Relaxed structures: YCuO2

The amount of Si in YCuO2 was varied, by putting it in place of one Cu atom in cells of 32 and 16 atoms. In each cell the atoms and the lattice relaxed.

YCuO2 (P63/mmc), relaxed in r2SCAN+D3(BJ):
{"group": "P6_3/mmc", "cell": {"a": 3.519, "c": 11.313}, "sites": [["Cu", "2c", "1/3", "2/3", 0.25], ["O", "4f", "1/3", "2/3", 0.0905], ["Y", "2a", 0, 0, 0]]}

Si substituting for Cu in YCuO2 (P63/mmc), 12.5% Si, spin-polarized, relaxed in r2SCAN:
{"group": "Amm2", "cell": {"a": 11.071, "b": 7.096, "c": 12.371}, "sites": [["Cu", "2a", 0, 0, 0.6823], ["Cu", "2b", 0.5, 0, 0.3233], ["Cu", "2b", 0.5, 0, 0.8321], ["Cu", "4d", 0, 0.2008, 0.3634], ["Cu", "4e", 0.5, 0.2367, 0.0923], ["O", "4c", 0.13, 0, 0.1548], ["O", "4c", 0.1615, 0, 0.6657], ["O", "4c", 0.3361, 0, 0.3285], ["O", "4c", 0.3366, 0, 0.8331], ["O", "8f", 0.1591, 0.2488, 0.4228], ["O", "8f", 0.3372, 0.2424, 0.0895], ["Si", "2a", 0, 0, 0.2222], ["Y", "4c", 0.2451, 0, 0.9989], ["Y", "4c", 0.2529, 0, 0.5015], ["Y", "8f", 0.2433, 0.2467, 0.7535]]}

Si substituting for Cu in YCuO2 (P63/mmc), 12.5% Si, spin-polarized, relaxed in PBEsol:
{"group": "Amm2", "cell": {"a": 10.998, "b": 7.048, "c": 12.306}, "sites": [["Cu", "2a", 0, 0, 0.6911], ["Cu", "2b", 0.5, 0, 0.3227], ["Cu", "2b", 0.5, 0, 0.8316], ["Cu", "4d", 0, 0.206, 0.361], ["Cu", "4e", 0.5, 0.2359, 0.0925], ["O", "4c", 0.1319, 0, 0.1537], ["O", "4c", 0.1609, 0, 0.6662], ["O", "4c", 0.3358, 0, 0.3292], ["O", "4c", 0.3364, 0, 0.8327], ["O", "8f", 0.1584, 0.2493, 0.423], ["O", "8f", 0.3368, 0.2436, 0.0893], ["Si", "2a", 0, 0, 0.221], ["Y", "4c", 0.2472, 0, 0.9986], ["Y", "4c", 0.2519, 0, 0.5013], ["Y", "8f", 0.2428, 0.247, 0.7534]]}

Si substituting for Cu in YCuO2 (P63/mmc), 12.5% Si, spin-polarized, relaxed in r2SCAN+D3(BJ):
{"group": "Amm2", "cell": {"a": 11.049, "b": 7.067, "c": 12.325}, "sites": [["Cu", "2a", 0, 0, 0.6828], ["Cu", "2b", 0.5, 0, 0.3229], ["Cu", "2b", 0.5, 0, 0.8313], ["Cu", "4d", 0, 0.2014, 0.3634], ["Cu", "4e", 0.5, 0.2367, 0.0929], ["O", "4c", 0.13, 0, 0.1543], ["O", "4c", 0.1614, 0, 0.6654], ["O", "4c", 0.3362, 0, 0.3284], ["O", "4c", 0.3366, 0, 0.8328], ["O", "8f", 0.1588, 0.2488, 0.4232], ["O", "8f", 0.3373, 0.2424, 0.0898], ["Si", "2a", 0, 0, 0.2219], ["Y", "4c", 0.2455, 0, 0.9989], ["Y", "4c", 0.2534, 0, 0.5015], ["Y", "8f", 0.2428, 0.2469, 0.7534]]}

Si substituting for Cu in YCuO2 (P63/mmc), 25% Si, relaxed in r2SCAN:
16
Lattice="3.6084 0.0173 0 -1.7892 3.099 0 0 0 21.7712" pbc="T T T"
Y 0.022 0.023 0.234
O 0.061 2.112 1.221
Si -0.635 1.71 2.734
O 0.061 2.112 4.246
Y 0.022 0.023 5.233
O 1.831 1.068 6.215
Cu 1.836 1.07 8.022
O 1.835 1.07 9.827
Y 0.029 0.027 10.82
O 0.043 2.101 11.814
Cu 0.041 2.1 13.619
O 0.043 2.101 15.424
Y 0.029 0.027 16.418
O 1.835 1.07 17.411
Cu 1.836 1.07 19.216
O 1.831 1.068 21.023

Si substituting for Cu in YCuO2 (P63/mmc), 25% Si, relaxed in PBEsol:
16
Lattice="3.58 0.0149 0 -1.7771 3.078 0 0 0 21.6975" pbc="T T T"
Y 0.026 0.026 0.215
O 0.061 2.098 1.205
Si -0.653 1.686 2.724
O 0.061 2.098 4.244
Y 0.026 0.026 5.234
O 1.819 1.061 6.208
Cu 1.823 1.063 8.007
O 1.82 1.061 9.804
Y 0.029 0.027 10.79
O 0.041 2.086 11.775
Cu 0.04 2.085 13.573
O 0.041 2.086 15.371
Y 0.029 0.027 16.357
O 1.82 1.061 17.342
Cu 1.823 1.063 19.14
O 1.819 1.061 20.939

Si substituting for Cu in YCuO2 (P63/mmc), 25% Si, relaxed in r2SCAN+D3(BJ):
16
Lattice="3.5935 0.0175 0 -1.7816 3.0858 0 0 0 21.7417" pbc="T T T"
Y 0.023 0.024 0.231
O 0.061 2.103 1.219
Si -0.636 1.7 2.73
O 0.061 2.103 4.24
Y 0.023 0.024 5.229
O 1.823 1.063 6.21
Cu 1.829 1.066 8.013
O 1.828 1.066 9.813
Y 0.03 0.028 10.807
O 0.044 2.093 11.8
Cu 0.042 2.092 13.601
O 0.044 2.093 15.402
Y 0.03 0.028 16.395
O 1.828 1.066 17.388
Cu 1.829 1.066 19.189
O 1.823 1.063 20.991
